Relaxed structures: CdZn3S4

A uniaxial stress strained CdZn3S4 along [1-100]. Positive strain is tensile. Indices refer to the conventional cell of the ordered crystal (P3m1). The atoms and the rest of the lattice relaxed, so that the only stress is the imposed one.

CdZn3S4 (P3m1), -2.4% uniaxial strain along [1-100], relaxed in PBEsol:
{"group": "Cm", "cell": {"a": 6.516, "b": 3.896, "c": 12.797, "beta": 90.03}, "sites": [["Cd", "2a", 0.4946, 0.5, 0.7553], ["S", "2a", 0.1757, 0.5, 0.4317], ["S", "2a", 0.3327, 0, 0.1909], ["S", "2a", 0.3344, 0, 0.6705], ["S", "2a", 0.4915, 0.5, 0.9507], ["Zn", "2a", 0.1705, 0.5, 0.2504], ["Zn", "2a", 0.3294, 0, 0.01], ["Zn", "2a", 0.3378, 0, 0.4905]]}

CdZn3S4 (P3m1), -1.2% uniaxial strain along [1-100], relaxed in PBEsol:
{"group": "Cm", "cell": {"a": 6.596, "b": 3.874, "c": 12.77, "beta": 90.01}, "sites": [["Cd", "2a", 0.4974, 0.5, 0.755], ["S", "2a", 0.171, 0.5, 0.432], ["S", "2a", 0.333, 0, 0.1911], ["S", "2a", 0.3339, 0, 0.6708], ["S", "2a", 0.4959, 0.5, 0.9509], ["Zn", "2a", 0.1685, 0.5, 0.2502], ["Zn", "2a", 0.3315, 0, 0.0097], ["Zn", "2a", 0.3355, 0, 0.4903]]}

CdZn3S4 (P3m1), +1.2% uniaxial strain along [1-100], relaxed in PBEsol:
{"group": "Cm", "cell": {"a": 6.757, "b": 3.836, "c": 12.709, "beta": 90.01}, "sites": [["Cd", "2a", 0.4976, 0.5, 0.7542], ["S", "2a", 0.1664, 0.5, 0.1916], ["S", "2a", 0.1672, 0.5, 0.6715], ["S", "2a", 0.3374, 0, 0.4326], ["S", "2a", 0.4962, 0.5, 0.9514], ["Zn", "2a", 0.1649, 0.5, 0.0091], ["Zn", "2a", 0.1687, 0.5, 0.4899], ["Zn", "2a", 0.335, 0, 0.2497]]}

CdZn3S4 (P3m1), +2.4% uniaxial strain along [1-100], relaxed in PBEsol:
{"group": "Cm", "cell": {"a": 6.837, "b": 3.819, "c": 12.676, "beta": 90.03}, "sites": [["Cd", "2a", 0.4953, 0.5, 0.7537], ["S", "2a", 0.1661, 0.5, 0.1918], ["S", "2a", 0.1676, 0.5, 0.6719], ["S", "2a", 0.3411, 0, 0.4329], ["S", "2a", 0.4927, 0.5, 0.9516], ["Zn", "2a", 0.1632, 0.5, 0.0088], ["Zn", "2a", 0.1707, 0.5, 0.4897], ["Zn", "2a", 0.3366, 0, 0.2495]]}

CdZn3S4 (P3m1), +2.4% uniaxial strain along [1-100], other dimensions held, relaxed in PBEsol:
{"group": "Cm", "cell": {"a": 6.837, "b": 3.855, "c": 12.741, "beta": 90.0}, "sites": [["Cd", "2a", 0.4967, 0.5, 0.2465], ["S", "2a", 0.1663, 0.5, 0.8082], ["S", "2a", 0.1674, 0.5, 0.328], ["S", "2a", 0.3388, 0, 0.5671], ["S", "2a", 0.4949, 0.5, 0.0486], ["Zn", "2a", 0.1641, 0.5, 0.9911], ["Zn", "2a", 0.1695, 0.5, 0.5101], ["Zn", "2a", 0.3356, 0, 0.7504]]}
